Crystal record: CuAlNCl (P3m1)

The starting structure is that of BeO (P6_3mc), with O replaced by equal parts of N and Cl and Be replaced by equal parts of Cu and Al in one ordered arrangement.

We optimised the atoms and lattice with plane-wave PBE in VASP, keeping the symmetry. For comparison we relaxed it with the machine-learned potential SevenNet-l3i5+D3(BJ).

Computing times, on virtual CPUs of a shared server
Method | k-points | One run
PBE (VASP) | 10×10×5 | 51 s on 1 CPU
SevenNet-l3i5+D3(BJ) | n/a | under 1 s on 1 CPU
One run is the wall time to compute the 4-atom cell from scratch, at fixed geometry with those k-points, plus any analysis of its bands, orbitals and charges, which differs between methods.

Property | Method and value
Band gap (eV) | PBE gives 1.95
Formation energy (eV/atom) | PBE gives −0.746, SevenNet-l3i5+D3(BJ) gives −0.812
Volume per atom (Å³) | PBE gives 14.22, SevenNet-l3i5+D3(BJ) gives 13.67
Mean static permittivity | PBE gives 12.6
Bulk modulus (GPa) | PBE gives 108, SevenNet-l3i5+D3(BJ) gives 128
Harmonic-mean electron mass (m_e) | PBE gives 0.387
Long-wavelength refractive index | PBE gives 2.38
Shear modulus (GPa) | PBE gives 40, SevenNet-l3i5+D3(BJ) gives 47
Debye temperature from elasticity (K) | PBE gives 430, SevenNet-l3i5+D3(BJ) gives 464

In PBE the gap is nearly direct; the valence edge is mainly Cu d.

At 0 K, PBE finds no imaginary vibration at the zone centre.

data_CuAlNCl
_symmetry_space_group_name_H-M 'P3m1'
_symmetry_Int_Tables_number 156
_cell_length_a 3.24
_cell_length_b 3.24
_cell_length_c 6.255
_cell_angle_alpha 90
_cell_angle_beta 90
_cell_angle_gamma 120
loop_
_atom_site_label
_atom_site_fract_x
_atom_site_fract_y
_atom_site_fract_z
N1 0.6667 0.3333 0.8962
Al1 0.3333 0.6667 0.9452
Cl1 0.3333 0.6667 0.3291
Cu1 0.6667 0.3333 0.5845

Al has 1 Cl at 2.40 and 3 N at 1.90 Å; Cu has 3 Cl at 2.46 and 1 N at 1.95 Å.